Computed properties of Ti2WCu (Fm-3m)

This crystal was derived from Nb2WCu (Fm-3m; itself made from Nb2WRu by substitution) by replacing Nb by Ti.

PBEsol: plane-wave DFT (VASP), gave the structure
MACE-MPA-0: machine-learned potential, relaxed for itself

Computing times, on virtual CPUs of a shared server
Method | k-points | One run
PBEsol (VASP) | 9×9×9 | not given
r2SCAN (GPAW) | 9×9×9 | 2.3 min on 2 CPUs
MACE-MPA-0 | n/a | under 1 s on 1 CPU
One run is the wall time to compute the 4-atom cell from scratch, at fixed geometry with those k-points, plus any analysis of its bands, orbitals and charges, which differs between methods.

The plasma energy is the unscreened one, from the bands' slopes on the Fermi surface, which was sampled on a fine grid of its own, and not on the k-mesh. It is not the plasmon's energy, which is shifted by transitions between bands. Among metals that have been measured, Drude fits to optical data mostly come within 10% of such values for simple and noble metals. They are up to about 40% lower for transition metals and their compounds, and lower still for strongly correlated ones. Spin-orbit coupling can matter with W: in tests on metals with 5d elements, it lowered the plasma energy by 5% typically and 17% at most. The product ρλ of resistivity and mean free path follows from the Fermi surface alone, which was sampled on a fine grid of its own, and not on the k-mesh. It assumes one mean free path λ for all electrons, and gives neither ρ nor λ by itself. The smaller it is, the less resistivity a thin film's or wire's surfaces add. As a guide to real films it is rough: among metals that have been measured, fits to resistivity against thickness match it for some, and are larger for most, at times tenfold. Spin-orbit coupling can matter with W: in tests on W and Pt, it raised ρλ by 10 to 25%.

The crystal is cubic (Fm-3m). Its primitive cell in POSCAR format:
Ti2WCu
1.0
0 3.0835 3.0835
3.0835 0 3.0835
3.0835 3.0835 0
Cu Ti W
1 2 1
Direct
0.5 0.5 0.5
0.25 0.25 0.25
0.75 0.75 0.75
0 0 0

At 0 K, PBEsol finds no imaginary vibration at the zone centre.

Property | PBEsol | MACE-MPA-0
Formation energy (eV/atom) | −0.034 | −0.021
Volume per atom (Å³) | 14.66 | 15.13
Drude plasma energy (mean over directions), in eV | 4.57 | n/a
Resistivity times mean free path, ρλ (mean over directions), in 10⁻¹⁶ Ω m² | 9.43 | n/a

It has no band gap in PBEsol.